Relaxed structures: OsOF3

Sheets with different numbers of (100) layers were taken from layered OsOF3, stacked as in the bulk. Indices refer to the conventional cell of the ordered crystal (Cmcm). Each sheet stands free in vacuum, and its atoms and in-plane lattice relaxed.

OsOF3 (Cmcm), relaxed in r2SCAN+D3(BJ) (our DFT code) (doubtful):
{"group": "Cmcm", "cell": {"a": 8.056, "b": 5.392, "c": 5.348}, "sites": [["F", "4b", 0, 0.5, 0], ["F", "8g", 0.2326, 0.2656, 0.25], ["O", "4a", 0, 0, 0], ["Os", "4c", 0, 0.2207, 0.25]]}

OsOF3 (Cmcm), relaxed in rVV10 (our DFT code):
{"group": "Cmcm", "cell": {"a": 8.117, "b": 5.469, "c": 5.43}, "sites": [["F", "4b", 0, 0.5, 0], ["F", "8g", 0.2348, 0.2643, 0.25], ["O", "4a", 0, 0, 0], ["Os", "4c", 0, 0.2206, 0.25]]}

OsOF3 (Cmcm), relaxed in r2SCAN+D3(BJ)-ATM (our DFT code):
{"group": "Cmcm", "cell": {"a": 8.082, "b": 5.394, "c": 5.35}, "sites": [["F", "4b", 0, 0.5, 0], ["F", "8g", 0.2318, 0.2657, 0.25], ["O", "4a", 0, 0, 0], ["Os", "4c", 0, 0.2206, 0.25]]}

OsOF3 (Cmcm), relaxed in rev-vdW-DF2 (CP2K):
{"group": "Cmcm", "cell": {"a": 8.124, "b": 5.425, "c": 5.386}, "sites": [["F", "4b", 0, 0.5, 0], ["F", "8g", 0.2321, 0.2635, 0.25], ["O", "4a", 0, 0, 0], ["Os", "4c", 0, 0.2211, 0.25]]}

A sheet of OsOF3 (Cmcm), 1 layer, unstable to distortion according to a learned potential, relaxed in r2SCAN+D3(BJ) (our DFT code):
10
Lattice="5.3589 0.0004 0 -0.0004 5.3809 0 0 0 16.8117" pbc="T T F"
F 1.34 1.44 6.542
F 4.019 3.941 6.542
O 0 0 8.406
O 2.679 0 8.406
Os 1.34 1.188 8.406
F 0 2.69 8.406
F 2.679 2.691 8.406
Os 4.019 4.194 8.406
F 1.34 1.44 10.27
F 4.019 3.941 10.27

A sheet of OsOF3 (Cmcm), 1 layer, unstable to distortion according to a learned potential, relaxed in rVV10 (our DFT code):
10
Lattice="5.4426 0.0005 0 -0.0004 5.4572 0 0 0 16.8117" pbc="T T F"
F 1.361 1.456 6.511
F 4.082 4.002 6.511
O 0 0 8.406
O 2.721 0 8.406
Os 1.361 1.204 8.406
F 0 2.729 8.406
F 2.721 2.729 8.406
Os 4.082 4.254 8.406
F 1.361 1.456 10.301
F 4.082 4.002 10.301

A sheet of OsOF3 (Cmcm), 1 layer, unstable to distortion according to a learned potential, relaxed in r2SCAN+D3(BJ)-ATM (our DFT code):
10
Lattice="5.359 0.0004 0 -0.0004 5.3809 0 0 0 16.8117" pbc="T T F"
F 1.34 1.44 6.542
F 4.019 3.941 6.542
O 0 0 8.406
O 2.68 0 8.406
Os 1.34 1.188 8.406
F 0 2.69 8.406
F 2.679 2.691 8.406
Os 4.019 4.194 8.406
F 1.34 1.44 10.269
F 4.019 3.941 10.269

A sheet of OsOF3 (Cmcm), 1 layer, unstable to distortion according to a learned potential, relaxed in rev-vdW-DF2 (CP2K):
10
Lattice="5.3919 0.0004 0 -0.0004 5.4101 0 0 0 16.8117" pbc="T T F"
F 1.348 1.442 6.531
F 4.044 3.968 6.531
O 0 0 8.406
O 2.696 0 8.406
Os 1.348 1.196 8.406
F 0 2.705 8.406
F 2.696 2.705 8.406
Os 4.044 4.214 8.406
F 1.348 1.442 10.281
F 4.044 3.968 10.281

A sheet of OsOF3 (Cmcm), 2 layers, relaxed in r2SCAN+D3(BJ) (our DFT code):
20
Lattice="5.3508 0.0005 0 -0.0005 5.3883 0 0 0 20.8694" pbc="T T F"
F 1.338 1.397 6.548
F 4.013 3.992 6.548
O 0 0 8.43
O 2.675 0 8.43
Os 1.338 1.189 8.413
F 0 2.694 8.372
F 2.675 2.694 8.372
Os 4.013 4.2 8.413
F 1.338 1.473 10.285
F 4.013 3.916 10.285
F 4.013 1.222 10.584
F 1.337 4.167 10.584
O 0 2.694 12.44
O 2.675 2.694 12.44
F 0 0 12.498
F 2.675 0 12.498
Os 4.013 1.506 12.456
Os 1.337 3.883 12.456
F 4.013 1.298 14.322
F 1.337 4.091 14.322

A sheet of OsOF3 (Cmcm), 2 layers, relaxed in rVV10 (our DFT code):
20
Lattice="5.4333 0.0005 0 -0.0005 5.4649 0 0 0 20.8694" pbc="T T F"
F 1.358 1.404 6.491
F 4.075 4.061 6.491
F 0 2.732 8.336
F 2.716 2.733 8.336
O 0 0 8.411
O 2.717 0 8.411
Os 1.358 1.205 8.389
Os 4.075 4.26 8.389
F 1.358 1.496 10.291
F 4.075 3.969 10.291
F 4.075 1.237 10.578
F 1.358 4.228 10.578
F 0 0 12.533
F 2.717 0 12.533
Os 4.075 1.528 12.481
O 0 2.732 12.458
O 2.716 2.733 12.458
Os 1.358 3.938 12.481
F 4.075 1.329 14.378
F 1.358 4.136 14.378

A sheet of OsOF3 (Cmcm), 2 layers, relaxed in r2SCAN+D3(BJ)-ATM (our DFT code):
20
Lattice="5.3512 0.0005 0 -0.0005 5.3893 0 0 0 20.8694" pbc="T T F"
F 1.338 1.395 6.544
F 4.013 3.995 6.544
O 0 0 8.428
O 2.676 0 8.428
Os 1.338 1.189 8.41
F 0 2.695 8.366
F 2.675 2.695 8.366
Os 4.013 4.201 8.41
F 1.338 1.476 10.282
F 4.013 3.914 10.282
F 4.013 1.219 10.588
F 1.337 4.171 10.588
O 0 2.695 12.442
O 2.675 2.695 12.442
F 0 0 12.503
F 2.676 0 12.503
Os 4.013 1.506 12.46
Os 1.337 3.884 12.46
F 4.013 1.3 14.325
F 1.337 4.089 14.325

A sheet of OsOF3 (Cmcm), 2 layers, relaxed in rev-vdW-DF2 (CP2K):
20
Lattice="5.3864 0.0005 0 -0.0005 5.4175 0 0 0 20.8694" pbc="T T F"
F 1.346 1.376 6.488
F 4.039 4.042 6.488
F 0 2.709 8.307
F 2.693 2.709 8.307
O 0 0 8.399
O 2.693 0 8.399
Os 1.346 1.197 8.368
Os 4.039 4.221 8.368
F 1.346 1.492 10.246
F 4.039 3.926 10.246
F 4.04 1.217 10.623
F 1.346 4.201 10.623
Os 4.04 1.512 12.502
O 0 2.709 12.47
O 2.693 2.709 12.47
Os 1.346 3.906 12.502
F 0 0 12.563
F 2.693 0 12.563
F 4.04 1.333 14.381
F 1.346 4.085 14.381
